Relaxed structures: MoNbS4

Biaxial strain was applied to MoNbS4 in the (0001) plane. Positive strain is tensile. The atoms and the rest of the lattice relaxed, so that the only stress is the imposed one.

MoNbS4 (P-6m2), -1.2% biaxial strain in the (0001) plane, relaxed in PBE+D3(BJ):
{"group": "P-6m2", "cell": {"a": 3.187, "c": 11.999}, "sites": [["Mo", "1b", 0, 0, 0.5], ["Nb", "1c", "1/3", "2/3", 0], ["S", "2g", 0, 0, 0.134], ["S", "2h", "1/3", "2/3", 0.3708]]}

MoNbS4 (P-6m2), +1.2% biaxial strain in the (0001) plane, relaxed in PBE+D3(BJ):
{"group": "P-6m2", "cell": {"a": 3.265, "c": 11.936}, "sites": [["Mo", "1b", 0, 0, 0.5], ["Nb", "1c", "1/3", "2/3", 0], ["S", "2g", 0, 0, 0.1323], ["S", "2h", "1/3", "2/3", 0.3722]]}

MoNbS4 (P-6m2), +2.4% biaxial strain in the (0001) plane, relaxed in PBE+D3(BJ):
{"group": "P-6m2", "cell": {"a": 3.304, "c": 11.904}, "sites": [["Mo", "1b", 0, 0, 0.5], ["Nb", "1c", "1/3", "2/3", 0], ["S", "2g", 0, 0, 0.1315], ["S", "2h", "1/3", "2/3", 0.3728]]}

MoNbS4 (P-6m2), +2.4% biaxial strain in the (0001) plane, other dimensions held, relaxed in PBE+D3(BJ):
{"group": "P-6m2", "cell": {"a": 3.304, "c": 11.97}, "sites": [["Mo", "1b", 0, 0, 0.5], ["Nb", "1c", "1/3", "2/3", 0], ["S", "2g", 0, 0, 0.1309], ["S", "2h", "1/3", "2/3", 0.3734]]}
